Relaxed structures: Mg2Y2Cu

One point defect at a time was put into Mg2Y2Cu: Mg vacancy; Y vacancy; Cu-on-Y antisite. The perfect cell has 30 atoms. Its lattice was held, and the atoms relaxed.

Mg2Y2Cu (C2/c), relaxed in r2SCAN:
{"group": "C2/c", "cell": {"a": 8.469, "b": 13.638, "c": 5.515, "beta": 130.63}, "sites": [["Cu", "4e", 0, 0.0001, 0.25], ["Mg", "8f", 0.1641, 0.4229, 0.1643], ["Y", "8f", 0.1736, 0.1733, 0.1736]]}

Mg2Y2Cu (C2/c), relaxed in PBEsol:
{"group": "C2/c", "cell": {"a": 8.367, "b": 13.493, "c": 5.434, "beta": 130.51}, "sites": [["Cu", "4e", 0, 0.0001, 0.25], ["Mg", "8f", 0.1626, 0.4219, 0.1627], ["Y", "8f", 0.1696, 0.1743, 0.1696]]}

A neutral Mg vacancy in Mg2Y2Cu (C2/c), 30-atom cell, relaxed in r2SCAN:
29
Lattice="3.214 6.819 2.7573 -3.214 6.819 -2.7573 -6.428 0 11.0292" pbc="T T T"
Cu -3.274 6.818 -1.716
Mg -1.231 5.828 -0.114
Y -1.167 2.462 -0.032
Y -2.15 8.96 0.076
Cu -3.231 6.718 1.588
Y -1.164 11.387 2.534
Mg -5.429 5.68 2.73
Mg -0.833 7.633 2.749
Mg -2.09 1.001 2.784
Y -1.914 4.391 2.754
Y -4.361 9.172 2.823
Cu -3.167 6.758 4.105
Y -1.978 9.108 5.41
Y -4.321 4.445 5.495
Mg -5.332 7.853 5.535
Mg -1.086 5.747 5.632
Cu -3.202 6.804 6.894
Y -4.229 9.204 8.229
Y -5.296 2.449 8.298
Mg -5.345 5.821 8.316
Mg -1.086 7.844 8.303
Mg -7.425 8.003 8.25
Mg -4.246 12.656 8.255
Y -2.218 4.454 8.4
Cu -3.257 6.845 9.789
Y -5.225 11.288 10.915
Mg -5.433 7.936 10.984
Y -4.58 4.626 11.319
Cu -3.192 6.921 12.379

A neutral Mg vacancy in Mg2Y2Cu (C2/c), 30-atom cell, relaxed in PBEsol:
29
Lattice="3.1807 6.7466 2.7172 -3.1807 6.7466 -2.7172 -6.3615 0 10.8689" pbc="T T T"
Cu -3.244 6.755 -1.619
Mg -1.18 5.772 -0.101
Y -1.118 2.45 -0.031
Y -2.135 8.928 0.068
Cu -3.196 6.662 1.502
Y -1.125 11.225 2.543
Mg -2.093 1.002 2.733
Y -1.959 4.333 2.706
Mg -5.368 5.603 2.699
Mg -0.805 7.549 2.706
Y -4.283 9.072 2.771
Cu -3.135 6.686 4.04
Y -1.995 9.01 5.344
Y -4.244 4.379 5.417
Mg -1.066 5.663 5.53
Mg -5.289 7.778 5.45
Cu -3.172 6.733 6.807
Mg -7.35 7.938 8.132
Y -4.176 9.125 8.116
Mg -4.205 12.496 8.14
Y -5.283 2.429 8.171
Mg -5.314 5.746 8.18
Mg -1.053 7.773 8.184
Y -2.207 4.384 8.26
Cu -3.22 6.769 9.615
Mg -5.372 7.866 10.834
Y -5.211 11.164 10.778
Y -4.49 4.57 11.118
Cu -3.166 6.842 12.222

A neutral Y vacancy in Mg2Y2Cu (C2/c), 30-atom cell, relaxed in r2SCAN:
29
Lattice="3.214 6.819 2.7573 -3.214 6.819 -2.7573 -6.428 0 11.0292" pbc="T T T"
Cu -3.246 6.707 -1.303
Mg -1.02 5.758 -0.005
Y -1.018 2.372 0.182
Cu -3.234 6.797 1.202
Mg -1.068 7.931 2.537
Y -4.273 9.187 2.595
Mg -2.269 0.963 2.74
Y -2.223 4.504 2.737
Mg -5.361 5.783 2.724
Y -1.151 11.244 2.726
Mg 0.956 5.734 2.761
Cu -3.216 6.87 3.982
Mg -5.327 7.865 5.421
Y -2.098 9.163 5.433
Y -4.357 4.483 5.528
Mg -1.131 5.746 5.46
Cu -3.201 6.825 6.89
Y -2.053 4.436 8.23
Mg -5.398 5.814 8.27
Mg -1.03 7.912 8.268
Y -4.317 9.184 8.252
Mg -4.313 12.604 8.308
Y -5.308 2.304 8.403
Mg -7.501 7.978 8.612
Cu -3.172 6.83 9.563
Y -4.276 4.552 11.029
Mg -5.259 7.851 11.128
Y -5.254 11.188 11.069
Cu -3.178 6.791 12.699

A neutral Y vacancy in Mg2Y2Cu (C2/c), 30-atom cell, relaxed in PBEsol:
29
Lattice="3.1807 6.7466 2.7172 -3.1807 6.7466 -2.7172 -6.3615 0 10.8689" pbc="T T T"
Cu -3.216 6.639 -1.29
Mg -1.008 5.673 -0.01
Y -1.001 2.353 0.161
Cu -3.199 6.719 1.21
Mg -1.048 7.85 2.492
Y -4.21 9.097 2.573
Mg -2.244 0.972 2.701
Y -2.214 4.421 2.704
Mg 0.947 5.631 2.725
Mg -5.324 5.705 2.688
Y -1.104 11.108 2.7
Cu -3.175 6.788 3.932
Y -4.289 4.426 5.447
Mg -1.102 5.671 5.386
Mg -5.282 7.799 5.354
Y -2.106 9.082 5.358
Cu -3.168 6.756 6.781
Y -2.065 4.383 8.115
Mg -5.358 5.752 8.141
Mg -1.014 7.848 8.146
Y -4.248 9.106 8.133
Mg -4.251 12.465 8.185
Y -5.274 2.309 8.274
Mg -7.422 7.933 8.509
Cu -3.137 6.765 9.436
Y -4.215 4.498 10.851
Y -5.24 11.055 10.895
Mg -5.214 7.769 10.957
Cu -3.14 6.728 12.483

A neutral Cu-on-Y antisite in Mg2Y2Cu (C2/c), 30-atom cell, relaxed in r2SCAN:
30
Lattice="3.214 6.819 2.7573 -3.214 6.819 -2.7573 -6.428 0 11.0292" pbc="T T T"
Cu -3.217 6.786 -1.299
Mg -1.036 5.782 -0.041
Cu -2.767 9.189 -0.018
Y -1.006 2.365 0.136
Cu -3.185 6.876 1.187
Mg -1.078 7.973 2.443
Y -4.24 9.211 2.609
Mg -2.202 1.006 2.748
Y -2.111 4.48 2.711
Mg -5.291 5.784 2.708
Y -1.142 11.235 2.713
Mg 0.979 5.754 2.791
Cu -3.154 6.855 3.988
Mg -5.286 7.847 5.429
Y -4.309 4.475 5.516
Mg -1.092 5.771 5.489
Y -2.058 9.16 5.458
Cu -3.177 6.803 6.915
Y -2.029 4.438 8.267
Mg -5.403 5.797 8.274
Mg -1.01 7.88 8.278
Y -4.284 9.156 8.262
Mg -4.276 12.576 8.337
Y -5.275 2.298 8.377
Mg -7.515 8.006 8.647
Cu -3.168 6.796 9.633
Y -4.342 4.499 11.08
Mg -5.273 7.837 11.102
Y -5.304 11.168 11.068
Cu -3.173 6.767 12.633

A neutral Cu-on-Y antisite in Mg2Y2Cu (C2/c), 30-atom cell, relaxed in PBEsol:
30
Lattice="3.1807 6.7466 2.7172 -3.1807 6.7466 -2.7172 -6.3615 0 10.8689" pbc="T T T"
Cu -3.186 6.71 -1.292
Mg -1.021 5.696 -0.043
Cu -2.716 9.101 -0.015
Y -0.981 2.349 0.125
Cu -3.152 6.794 1.189
Mg -1.053 7.885 2.422
Y -4.17 9.121 2.582
Mg -2.184 1.018 2.707
Y -2.111 4.415 2.681
Mg 0.963 5.631 2.745
Mg -5.254 5.711 2.677
Y -1.103 11.102 2.689
Cu -3.122 6.78 3.955
Y -4.242 4.415 5.44
Mg -1.06 5.698 5.412
Mg -5.252 7.787 5.362
Y -2.062 9.085 5.385
Cu -3.144 6.74 6.795
Y -2.045 4.389 8.147
Mg -5.353 5.735 8.146
Y -4.216 9.077 8.143
Y -5.249 2.303 8.248
Mg -0.996 7.814 8.159
Mg -4.216 12.437 8.21
Mg -7.428 7.94 8.515
Cu -3.134 6.732 9.506
Y -4.277 4.441 10.894
Mg -5.23 7.756 10.935
Y -5.285 11.036 10.894
Cu -3.142 6.701 12.42
